Relaxed structures: CoNi3Si8

In CoNi3Si8, every Co atom was replaced by Ru or Ir. Each began in the structure of CoNi3Si8, and the atoms and the lattice relaxed within its symmetry.

CoNi3Si8 (P4/mmm), relaxed in r2SCAN (VASP):
{"group": "P4/mmm", "cell": {"a": 3.796, "c": 10.613}, "sites": [["Co", "1c", 0.5, 0.5, 0], ["Ni", "1d", 0.5, 0.5, 0.5], ["Ni", "2g", 0, 0, 0.2521], ["Si", "4i", 0, 0.5, 0.1224], ["Si", "4i", 0, 0.5, 0.3744]]}

CoNi3Si8 (P4/mmm), relaxed in PBEsol (VASP):
{"group": "P4/mmm", "cell": {"a": 3.8, "c": 10.649}, "sites": [["Co", "1c", 0.5, 0.5, 0], ["Ni", "1d", 0.5, 0.5, 0.5], ["Ni", "2g", 0, 0, 0.2517], ["Si", "4i", 0, 0.5, 0.1223], ["Si", "4i", 0, 0.5, 0.3743]]}

RuNi3Si8 (P4/mmm), relaxed in r2SCAN (VASP):
{"group": "P4/mmm", "cell": {"a": 3.841, "c": 10.9}, "sites": [["Ni", "1d", 0.5, 0.5, 0.5], ["Ni", "2g", 0, 0, 0.2629], ["Ru", "1c", 0.5, 0.5, 0], ["Si", "4i", 0, 0.5, 0.134], ["Si", "4i", 0, 0.5, 0.378]]}

RuNi3Si8 (P4/mmm), relaxed in PBEsol (VASP):
{"group": "P4/mmm", "cell": {"a": 3.848, "c": 10.882}, "sites": [["Ni", "1d", 0.5, 0.5, 0.5], ["Ni", "2g", 0, 0, 0.2623], ["Ru", "1c", 0.5, 0.5, 0], ["Si", "4i", 0, 0.5, 0.1336], ["Si", "4i", 0, 0.5, 0.3778]]}

RuNi3Si8 (P4/mmm), relaxed in LDA (SIESTA):
{"group": "P4/mmm", "cell": {"a": 3.825, "c": 10.859}, "sites": [["Ni", "1d", 0.5, 0.5, 0.5], ["Ni", "2g", 0, 0, 0.2632], ["Ru", "1c", 0.5, 0.5, 0], ["Si", "4i", 0, 0.5, 0.1348], ["Si", "4i", 0, 0.5, 0.3785]]}

IrNi3Si8 (P4/mmm), relaxed in r2SCAN (VASP):
{"group": "P4/mmm", "cell": {"a": 3.868, "c": 10.842}, "sites": [["Ir", "1c", 0.5, 0.5, 0], ["Ni", "1d", 0.5, 0.5, 0.5], ["Ni", "2g", 0, 0, 0.2628], ["Si", "4i", 0, 0.5, 0.1366], ["Si", "4i", 0, 0.5, 0.3797]]}

IrNi3Si8 (P4/mmm), relaxed in PBEsol (VASP):
{"group": "P4/mmm", "cell": {"a": 3.872, "c": 10.838}, "sites": [["Ir", "1c", 0.5, 0.5, 0], ["Ni", "1d", 0.5, 0.5, 0.5], ["Ni", "2g", 0, 0, 0.2622], ["Si", "4i", 0, 0.5, 0.1363], ["Si", "4i", 0, 0.5, 0.3796]]}

IrNi3Si8 (P4/mmm), relaxed in LDA (SIESTA):
{"group": "P4/mmm", "cell": {"a": 3.852, "c": 10.785}, "sites": [["Ir", "1c", 0.5, 0.5, 0], ["Ni", "1d", 0.5, 0.5, 0.5], ["Ni", "2g", 0, 0, 0.2626], ["Si", "4i", 0, 0.5, 0.1367], ["Si", "4i", 0, 0.5, 0.3797]]}
